Relaxed structures: HfZr5N6

Biaxial strain was applied to HfZr5N6 in the (11-20) plane. Positive strain is tensile. The atoms and the rest of the lattice relaxed, so that the only stress is the imposed one.

HfZr5N6 (P-6m2), -2.4% biaxial strain in the (11-20) plane, relaxed in PBE (VASP):
{"group": "Amm2", "cell": {"a": 16.076, "b": 3.23, "c": 5.385}, "sites": [["Hf", "2b", 0.5, 0, 0.9996], ["N", "4c", 0.0836, 0, 0.6667], ["N", "4c", 0.2507, 0, 0.6668], ["N", "4c", 0.4184, 0, 0.6666], ["Zr", "2a", 0, 0, 0.3332], ["Zr", "4c", 0.167, 0, 0.0002], ["Zr", "4c", 0.334, 0, 0.3332]]}

HfZr5N6 (P-6m2), -1.2% biaxial strain in the (11-20) plane, relaxed in PBE (VASP):
{"group": "Amm2", "cell": {"a": 16.273, "b": 3.207, "c": 5.451}, "sites": [["Hf", "2b", 0.5, 0, 0.9996], ["N", "4c", 0.0836, 0, 0.6667], ["N", "4c", 0.2508, 0, 0.6667], ["N", "4c", 0.4184, 0, 0.6666], ["Zr", "2a", 0, 0, 0.3335], ["Zr", "4c", 0.167, 0, 0.9999], ["Zr", "4c", 0.334, 0, 0.3335]]}

HfZr5N6 (P-6m2), +1.2% biaxial strain in the (11-20) plane, relaxed in PBE (VASP):
{"group": "Amm2", "cell": {"a": 16.668, "b": 3.166, "c": 5.583}, "sites": [["Hf", "2b", 0.5, 0, 0.9991], ["N", "4c", 0.0836, 0, 0.3334], ["N", "4c", 0.2508, 0, 0.3334], ["N", "4c", 0.4186, 0, 0.3333], ["Zr", "2a", 0, 0, 0.6673], ["Zr", "4c", 0.167, 0, 0.9994], ["Zr", "4c", 0.334, 0, 0.6673]]}

HfZr5N6 (P-6m2), +2.4% biaxial strain in the (11-20) plane, relaxed in PBE (VASP):
{"group": "Amm2", "cell": {"a": 16.866, "b": 3.148, "c": 5.649}, "sites": [["Hf", "2b", 0.5, 0, 0.9975], ["N", "4c", 0.0836, 0, 0.3335], ["N", "4c", 0.2509, 0, 0.3335], ["N", "4c", 0.4187, 0, 0.3332], ["Zr", "2a", 0, 0, 0.6685], ["Zr", "4c", 0.167, 0, 0.9983], ["Zr", "4c", 0.334, 0, 0.6685]]}

HfZr5N6 (P-6m2), +2.4% biaxial strain in the (11-20) plane, other dimensions held, relaxed in PBE (VASP):
{"group": "Amm2", "cell": {"a": 16.866, "b": 3.185, "c": 5.649}, "sites": [["Hf", "2b", 0.5, 0, 0.9981], ["N", "4c", 0.0836, 0, 0.3334], ["N", "4c", 0.2509, 0, 0.3335], ["N", "4c", 0.4187, 0, 0.3333], ["Zr", "2a", 0, 0, 0.6681], ["Zr", "4c", 0.167, 0, 0.9986], ["Zr", "4c", 0.334, 0, 0.6681]]}
